Crystal record: Bi3Fe2NiO9 (C2/m)

The starting structure is that of BiFeO3 (C2/m), with the Fe on one of its sites replaced by Ni.

VASP relaxed the atoms and the lattice in PBE+U, with PBE PAW potentials (O, Fe_pv, Ni_pv, Bi), a 520 eV cutoff, Gaussian smearing of 0.05 eV, U = 5.3 eV on Fe d, U = 6.2 eV on Ni d and 3×3×4 k-points along the computed cell's own vectors. r2SCAN was run once at that geometry, with no U, from the same starting spins. The spins are collinear and spin–orbit coupling is left out, so no moment has an orbital part. An atom's moment is the part within a sphere round it, so the atoms' moments needn't add up to the cell's. In a test, such moments on V to Ni lay typically 0.2 to 0.4 μB from measured ordered moments. In a test, a search of spin orders like the one below ended with antiparallel spins for three in four known antiferromagnets, and with parallel ones for seven in eight ferromagnets.

Computing times, on virtual CPUs of a shared Intel Xeon server
Method | k-points | Work | Runs | Total CPU time
PBE+U (VASP) | 3×3×4 | 1 cell of 30 atoms, relaxed | 13 | 23 h
r2SCAN (VASP) | 3×3×4 | 1 cell of 30 atoms, fixed geometry | 1 | 3.7 h
A total includes any relaxation, mostly from another method's geometry, and further runs for band edges, spin states, other properties or references, whose cells and meshes can differ.

In a metal, r2SCAN tends to overstate moments. The PBE+U formation energy is against the pure elements, each relaxed by the same method but with no U on Fe or Ni. It includes the fitted corrections of Wang et al. (2021) that the Materials Project uses: −0.687 eV for each O, −2.256 eV for each Fe and −2.541 eV for each Ni. In a test on known compounds, such values lay typically 0.05 eV per atom from measured enthalpies, and over 0.18 in one case of ten. It doesn't show whether the crystal is stable against other compounds.

Property | Method and value
Net spin moment of the 30-atom cell | PBE+U gives 0.00 μB, r2SCAN gives 0.00 μB
Formation energy | PBE+U gives −1.524 eV/atom
Volume | PBE+U gives 12.60 Å³ per atom

In PBE+U the state given has antiparallel spins that cancel, and no gap or one of under 0.1 eV. Its spins started with sizes of 5 μB on Fe and 1 μB on Ni. The crystal was first relaxed from a start with parallel spins, and two other patterns of signs were then tried at that geometry. The lower lay 4 meV per atom of Fe or Ni below the first state, so it was relaxed in its turn and is the one given. The first had parallel spins, with a net moment of 22.00 μB for this cell. So small a difference leaves the true order open. The relaxation kept the symmetry of the atoms and their starting spins. Any distortions of under 0.02 Å were then averaged out. r2SCAN reached another spin state than PBE+U did.

The crystal is monoclinic (C2/m). Its 30-atom cell in extended XYZ format, in Å:
30
Lattice="8.9005 -3.9453 0.014 8.9005 3.9453 0.014 -1.713 0 5.3798" pbc="T T T"
O 9.525 0 4.421
O 6.563 0 0.987
O 8.901 -1.749 0.014
O 8.901 1.749 0.014
O 11.821 -2.26 0.683
O 11.821 2.26 0.683
O 4.268 2.26 4.725
O 4.268 -2.26 4.725
O 5.52 2.278 2.194
O 5.52 -2.278 2.194
O 10.568 -2.278 3.214
O 10.568 2.278 3.214
O 8.044 -1.444 2.704
O 8.044 1.444 2.704
O -0.292 0 3.99
O 16.38 0 1.418
O 12.008 0 2.964
O 4.08 0 2.444
Fe 8.911 -1.957 4.523
Fe 8.911 1.957 4.523
Fe 7.177 1.957 0.885
Fe 7.177 -1.957 0.885
Ni 3.594 1.973 2.697
Ni 3.594 -1.973 2.697
Bi 11.765 0 5.215
Bi 4.323 0 0.193
Bi 9.789 0 2.15
Bi 6.299 0 3.258
Bi 0.898 0 1.986
Bi 15.19 0 3.422

Spin moments in μB, in the same order of atoms:
PBE+U: 0.00 0.00 0.00 0.00 0.06 −0.06 0.06 −0.06 0.06 −0.06 0.06 −0.06 0.00 0.00 0.00 0.00 0.00 0.00 4.21 −4.21 4.21 −4.21 −1.66 1.66 0.00 0.00 0.00 0.00 0.00 0.00
r2SCAN: 0.00 0.00 0.00 0.00 0.07 −0.07 0.07 −0.07 0.08 −0.08 0.08 −0.08 0.00 0.00 0.00 0.00 0.00 0.00 3.96 −3.96 3.96 −3.96 −0.95 0.95 0.00 0.00 0.00 0.00 0.00 0.00